GaAsO4 (Cmmm)

This crystal was modelled from AlAsO4 (Cmmm) by replacing Al by Ga.

Method
Structure relaxed by r2SCAN in the program VASP. Also run on that structure: the hybrid HSE06 (VASP). Relaxed separately: PBEsol (VASP).

Computing times, on virtual CPUs of a shared Intel Xeon server
Method | k-points | One run
r2SCAN (VASP) | 6×6×8 | not given
PBEsol (VASP) | 6×6×8 | not given
MS2 (GPAW) | 6×6×8 | 3.1 min on 2 CPUs
TPSSh (VASP) | 3×3×5 | not given
HSE06 (VASP) | 4×4×5 | not given
RPA@r2SCAN (VASP) | n/a | not given
One run is the wall time to compute the 6-atom cell from scratch, at fixed geometry with those k-points, plus any analysis of its bands, orbitals and charges, which differs between methods. Semilocal runs correct the energies, forces and stresses of HSE06 (VASP) for a coarse k-mesh, and a single run's time leaves them out. The RPA's time for a cell covers about twenty starts of its program, on the primitive cell and several k-meshes, which count as one run.

The thermal expansion is from quasi-harmonic theory to first order, for the perfect crystal. Against 74 measured crystals, r2SCAN's mean coefficient was typically 10% off, and one time in ten 30% or more. PBEsol's was no worse, at 9% and 21%. The phonons were computed in supercells, with k-meshes of their own. The learned potential's expansion is only a rough guide: typically 10% off PBEsol's, and at times a third or more. The HSE06 k-mesh is coarse, which can put its gap about 0.05 eV off.

Properties
Property | r2SCAN | HSE06 | PBEsol
Band gap (eV) | 1.47 | 2.74 | 0.67
Formation energy (eV/atom) | −1.658 | n/a | −1.565
Volume per atom (Å³) | 9.57 | n/a | 9.69
Mean linear thermal expansion coefficient at 300 K (10⁻⁶/K) | 6.75 | n/a | 7.34

In r2SCAN the gap is direct; the valence edge is mainly O p; the conduction edge is mainly As s and O s. In Quantum ESPRESSO, PBEsol gives a band gap of 0.56 eV (while in VASP it gives 0.67 eV).

Experiment
A sample of this composition has been made, with a cell that fits P3121 (quoted by Labéguerie et al., 2010).

Stability
At 0 K, r2SCAN finds no imaginary vibration at the zone centre. The RPA's numerical error is about 5 meV per atom in a crystal with a clear gap and 15 in one without, or at times three times that, so it doesn't resolve smaller differences. In RPA@r2SCAN (VASP), at the r2SCAN geometry, this crystal's formation energy from the elements is −1.725 eV/atom.

Structure
Orthorhombic, Cmmm (No. 65), with a = 6.117 Å, b = 6.508 Å, c = 2.885 Å
O 4h (0.206, 0, 1/2), 4i (0, 0.316, 0)
Ga 2a (0, 0, 0)
As 2c (0, 1/2, 1/2)